Orthorhombic YCuO3 from first principles

The starting structure is a calculated one from the Alexandria database (agm005758032).

Structure relaxed by HSE06 in our DFT code. Relaxed separately: r2SCAN (our DFT code) and the machine-learned potential MACE-MPA-0.

Computing times, on virtual CPUs of a shared AMD EPYC server
Method | k-points | One run
HSE06 (our DFT code) | 5×2×4 | 2 min on 2 CPUs
r2SCAN (our DFT code) | 5×2×4 | 74 s on 1 CPU
SCAN+rVV10 (VASP) | 5×2×4 | not given
r2SCAN+rVV10 (our DFT code) | 5×2×4 | 46 s on 1 CPU
G0W0@r2SCAN (VASP) | 6×2×4 | not given
MACE-MPA-0 | n/a | under 1 s on 1 CPU
One run is the wall time to compute the 20-atom cell from scratch, at fixed geometry with those k-points, plus any analysis of its bands, orbitals and charges, which differs between methods.

The crystal is orthorhombic (Pbcm). Its primitive cell in fractional coordinates:
a, b, c = 3.753, 12.198, 5.256 Å; α, β, γ = 90°, 90°, 90°
O 0.3499 0.75 0.5
O 0.6501 0.25 0.5
O 0.6501 0.25 0
O 0.3499 0.75 0
O 0.2469 0.0812 0.012
O 0.7531 0.9188 0.988
O 0.7531 0.9188 0.512
O 0.2469 0.0812 0.488
O 0.2469 0.4188 0.988
O 0.7531 0.5812 0.012
O 0.7531 0.5812 0.488
O 0.2469 0.4188 0.512
Cu 0.4138 0.327 0.75
Cu 0.5862 0.673 0.25
Cu 0.4138 0.173 0.25
Cu 0.5862 0.827 0.75
Y 0.2441 0.5822 0.75
Y 0.7559 0.4178 0.25
Y 0.2441 0.9178 0.25
Y 0.7559 0.0822 0.75

Y has 8 O at 2.30 to 2.46 Å; Cu has 4 O at 1.79 to 1.84 Å.

At 0 K, PBEsol in our DFT code finds no imaginary vibration at the zone centre.

Band gap (eV): HSE06 gives 2.59, r2SCAN gives 1.33
Formation energy (eV/atom): HSE06 gives −2.099, r2SCAN gives −2.307, MACE-MPA-0 gives −2.204
Volume per atom (Å³): HSE06 gives 12.03, r2SCAN gives 12.07, MACE-MPA-0 gives 12.67
Bulk modulus (GPa): MACE-MPA-0 gives 135
Harmonic-mean hole mass (m_e): r2SCAN gives 1.25
Shear modulus (GPa): MACE-MPA-0 gives 54

In HSE06 the gap is indirect.